Relaxed structures: BiGaO3

The amount of As in BiGaO3 was varied, by putting it in place of one Ga atom in cells of 40 and 20 atoms. In each cell the atoms and the lattice relaxed.

As substituting for Ga in BiGaO3 (Pcca), 12.5% As, relaxed in r2SCAN (VASP):
40
Lattice="-5.4699 5.3528 0 5.3789 5.2553 0 0.0455 -5.304 -9.7013" pbc="T T T"
O 2.193 -1.203 -9.182
O 0.52 1.179 -9.182
O 0.62 -4.086 -9.14
O -3.287 -1.194 -9.14
Bi -1.34 -0.035 -8.593
Bi 4.052 0.011 -8.593
Ga 1.41 -2.636 -8.31
Ga 1.302 2.612 -8.31
O -0.022 -1.905 -7.335
O 2.734 1.881 -7.335
O -2.679 2.13 -7.136
O -0.078 3.198 -7.136
Ga 4.046 2.615 -6.212
Bi 1.356 -0.012 -6.125
As -1.379 2.664 -5.942
Bi 1.311 5.292 -5.823
O -0.704 0.746 -5.733
O -2.054 4.583 -5.733
O 3.063 3.864 -5.237
O -0.442 6.72 -5.237
O 0.66 -1.285 -4.43
O 2.052 1.26 -4.43
O -3.2 1.156 -4.211
O 0.443 4.172 -4.211
Bi -1.235 -0.116 -3.818
Bi -1.523 5.444 -3.818
Ga -4.113 2.629 -3.494
Ga 1.355 2.699 -3.494
O -0.011 1.907 -2.471
O -2.746 3.421 -2.471
O 2.703 3.374 -2.387
O -0.081 7.209 -2.387
Ga -1.379 2.664 -1.451
Ga -1.424 7.968 -1.32
Bi -4.114 5.341 -1.063
Bi 1.311 5.292 -1.134
O -0.588 4.097 -0.545
O 3.209 6.487 -0.545
O -2.257 6.555 -0.456
O -0.592 9.381 -0.456

As substituting for Ga in BiGaO3 (Pcca), 12.5% As, relaxed in PBEsol (VASP):
40
Lattice="-5.4625 5.351 0 5.3583 5.24 0 0.0521 -5.2955 -9.6091" pbc="T T T"
O 2.196 -1.204 -9.087
O 0.509 1.176 -9.087
O 0.61 -4.083 -9.049
O -3.263 -1.185 -9.049
Bi -1.339 -0.029 -8.485
Bi 4.044 0.001 -8.485
Ga 1.408 -2.637 -8.234
Ga 1.297 2.609 -8.234
O -0.023 -1.876 -7.266
O 2.729 1.849 -7.266
O -2.691 2.083 -7.067
O -0.066 3.24 -7.067
Bi 1.353 -0.014 -6.08
Ga 4.032 2.606 -6.142
As -1.379 2.662 -5.857
Bi 1.301 5.282 -5.806
O -0.706 0.752 -5.696
O -2.051 4.572 -5.696
O 3.029 3.851 -5.189
O -0.428 6.712 -5.189
O 0.638 -1.279 -4.374
O 2.068 1.252 -4.374
O -3.183 1.162 -4.17
O 0.425 4.161 -4.17
Bi -1.242 -0.105 -3.755
Bi -1.515 5.428 -3.755
Ga -4.118 2.624 -3.473
Ga 1.36 2.7 -3.473
O -0.012 1.884 -2.459
O -2.746 3.439 -2.459
O 2.7 3.402 -2.365
O -0.099 7.161 -2.365
Ga -1.379 2.662 -1.439
Ga -1.431 7.957 -1.301
Bi -4.11 5.337 -1.076
Bi 1.301 5.282 -1.142
O -0.586 4.095 -0.55
O 3.187 6.468 -0.55
O -2.277 6.555 -0.452
O -0.585 9.359 -0.452

As substituting for Ga in BiGaO3 (Pcca), 25% As, relaxed in r2SCAN (VASP):
20
Lattice="0.1409 -5.1171 -0.2204 -5.4266 0.1458 0.073 0.1177 -0.4043 -10.6994" pbc="T T T"
O -4.606 -4.017 -10.471
O -3.13 -1.282 -10.055
Bi -1.017 -5.424 -9.846
Ga -3.648 -2.898 -9.369
O -2.133 -3.655 -8.518
O -4.87 -2.694 -7.947
As -1.066 -2.85 -7.245
Bi -4.07 -5.189 -6.372
O -0.821 -4.338 -6.317
O -2.757 -1.409 -5.24
O -5.283 -1.324 -4.745
O -3.501 -4.091 -4.648
Bi -1.528 -0.197 -4.033
Ga -3.889 -2.409 -3.919
O -2.43 -1.875 -2.726
O -5.059 -3.03 -2.503
Ga -1.051 -2.487 -1.596
Bi -3.895 -4.792 -1.365
O -0.508 -0.932 -0.74
O -2.005 -3.69 -0.558

As substituting for Ga in BiGaO3 (Pcca), 25% As, relaxed in PBEsol (VASP):
20
Lattice="0.1172 -5.083 -0.1866 -5.4079 0.1195 0.0779 0.1289 -0.3371 -10.5367" pbc="T T T"
O -4.644 -3.899 -10.293
O -3.122 -1.194 -9.862
Bi -1.023 -5.317 -9.634
Ga -3.626 -2.824 -9.202
O -2.134 -3.596 -8.327
O -4.807 -2.557 -7.746
As -1.052 -2.742 -7.049
Bi -4.042 -5.176 -6.302
O -0.779 -4.276 -6.167
O -2.713 -1.446 -5.201
O -5.254 -1.364 -4.737
O -3.449 -4.116 -4.53
Bi -1.509 -0.191 -3.965
Ga -3.881 -2.416 -3.869
O -2.495 -1.835 -2.637
O -5.117 -3.075 -2.507
Ga -1.077 -2.481 -1.552
Bi -3.905 -4.783 -1.333
O -0.523 -0.903 -0.757
O -2.059 -3.641 -0.497
